Relaxed structures: TiVFe2

Films of TiVFe2 with (110) faces were cut to different thicknesses. Each has the bulk's composition, and bare surfaces. The in-plane lattice was held at the bulk's, and all atoms relaxed.

TiVFe2 (P4/mmm), spin-polarized, relaxed in PBEsol (GPAW):
{"group": "P4/mmm", "cell": {"a": 2.874, "c": 5.809}, "sites": [["Fe", "2g", 0, 0, 0.2402], ["Ti", "1d", 0.5, 0.5, 0.5], ["V", "1c", 0.5, 0.5, 0]]}

The (110) surface of TiVFe2 (P4/mmm), 4.1 Å film, spin-polarized, relaxed in PBEsol (GPAW) (doubtful):
8
Lattice="5.8096 0 0 0 4.0648 0 0 0 15.0256" pbc="T T F"
Ti 2.905 0 6.416
V 0 0 6.534
Fe 1.386 2.032 6.694
Fe 4.423 2.032 6.694
Fe 1.386 0 8.332
Fe 4.423 0 8.332
V 0 2.032 8.492
Ti 2.905 2.032 8.61

The (110) surface of TiVFe2 (P4/mmm), 6.1 Å film, spin-polarized, relaxed in PBEsol (GPAW):
12
Lattice="5.8096 0 0 0 4.0648 0 0 0 17.0512" pbc="T T F"
Ti 2.905 0 6.344
V 0 0 6.532
Fe 1.371 2.032 6.656
Fe 4.439 2.032 6.656
Fe 1.418 0 8.526
Fe 4.392 0 8.526
V 0 2.032 8.526
Ti 2.905 2.032 8.526
Fe 1.371 2.032 10.395
Fe 4.439 2.032 10.395
V 0 0 10.52
Ti 2.905 0 10.707

The (110) surface of TiVFe2 (P4/mmm), 8.1 Å film, relaxed in PBEsol (GPAW) (doubtful):
16
Lattice="5.8096 0 0 0 4.0648 0 0 0 19.0768" pbc="T T F"
Ti 2.905 0 6.324
V 0 0 6.5
Fe 1.367 2.032 6.679
Fe 4.443 2.032 6.679
Fe 1.402 0 8.506
Fe 4.408 0 8.506
V 0 2.032 8.504
Ti 2.905 2.032 8.484
V 0 0 10.573
Ti 2.905 0 10.593
Fe 1.402 2.032 10.571
Fe 4.408 2.032 10.571
Fe 1.367 0 12.398
Fe 4.443 0 12.398
V 0 2.032 12.577
Ti 2.905 2.032 12.753
